Relaxed structures: LaInO3

Hydrostatic pressure was applied to LaInO3. The atoms and the lattice relaxed at each pressure.

LaInO3 (P63/mmc), relaxed in r2SCAN (VASP):
{"group": "P6_3/mmc", "cell": {"a": 3.836, "c": 12.33}, "sites": [["In", "2c", "1/3", "2/3", 0.25], ["La", "2a", 0, 0, 0], ["O", "2b", 0, 0, 0.25], ["O", "4f", "1/3", "2/3", 0.0815]]}

LaInO3 (P63/mmc), relaxed in PBEsol (VASP):
{"group": "P6_3/mmc", "cell": {"a": 3.823, "c": 12.226}, "sites": [["In", "2c", "1/3", "2/3", 0.25], ["La", "2a", 0, 0, 0], ["O", "2b", 0, 0, 0.25], ["O", "4f", "1/3", "2/3", 0.0802]]}

LaInO3 (P63/mmc), at 4 GPa, relaxed in r2SCAN (VASP):
{"group": "P6_3/mmc", "cell": {"a": 3.804, "c": 12.206}, "sites": [["In", "2c", "1/3", "2/3", 0.25], ["La", "2a", 0, 0, 0], ["O", "2b", 0, 0, 0.25], ["O", "4f", "1/3", "2/3", 0.0812]]}

LaInO3 (P63/mmc), at 4 GPa, relaxed in PBEsol (VASP):
{"group": "P6_3/mmc", "cell": {"a": 3.792, "c": 12.095}, "sites": [["In", "2c", "1/3", "2/3", 0.25], ["La", "2a", 0, 0, 0], ["O", "2b", 0, 0, 0.25], ["O", "4f", "1/3", "2/3", 0.0799]]}

LaInO3 (P63/mmc), at 8 GPa, relaxed in r2SCAN (VASP):
{"group": "P6_3/mmc", "cell": {"a": 3.776, "c": 12.094}, "sites": [["In", "2c", "1/3", "2/3", 0.25], ["La", "2a", 0, 0, 0], ["O", "2b", 0, 0, 0.25], ["O", "4f", "1/3", "2/3", 0.0808]]}

LaInO3 (P63/mmc), at 8 GPa, relaxed in PBEsol (VASP):
{"group": "P6_3/mmc", "cell": {"a": 3.765, "c": 11.973}, "sites": [["In", "2c", "1/3", "2/3", 0.25], ["La", "2a", 0, 0, 0], ["O", "2b", 0, 0, 0.25], ["O", "4f", "1/3", "2/3", 0.0794]]}

LaInO3 (P63/mmc), at 8 GPa, relaxed in HSE06 (VASP):
{"group": "P6_3/mmc", "cell": {"a": 3.766, "c": 12.09}, "sites": [["In", "2c", "1/3", "2/3", 0.25], ["La", "2a", 0, 0, 0], ["O", "2b", 0, 0, 0.25], ["O", "4f", "1/3", "2/3", 0.0811]]}

LaInO3 (P63/mmc), at 16 GPa, relaxed in r2SCAN (VASP):
{"group": "P6_3/mmc", "cell": {"a": 3.729, "c": 11.889}, "sites": [["In", "2c", "1/3", "2/3", 0.25], ["La", "2a", 0, 0, 0], ["O", "2b", 0, 0, 0.25], ["O", "4f", "1/3", "2/3", 0.0801]]}

LaInO3 (P63/mmc), at 16 GPa, relaxed in PBEsol (VASP):
{"group": "P6_3/mmc", "cell": {"a": 3.72, "c": 11.753}, "sites": [["In", "2c", "1/3", "2/3", 0.25], ["La", "2a", 0, 0, 0], ["O", "2b", 0, 0, 0.25], ["O", "4f", "1/3", "2/3", 0.0786]]}

LaInO3 (P63/mmc), at 16 GPa, relaxed in HSE06 (VASP):
{"group": "P6_3/mmc", "cell": {"a": 3.72, "c": 11.883}, "sites": [["In", "2c", "1/3", "2/3", 0.25], ["La", "2a", 0, 0, 0], ["O", "2b", 0, 0, 0.25], ["O", "4f", "1/3", "2/3", 0.0804]]}
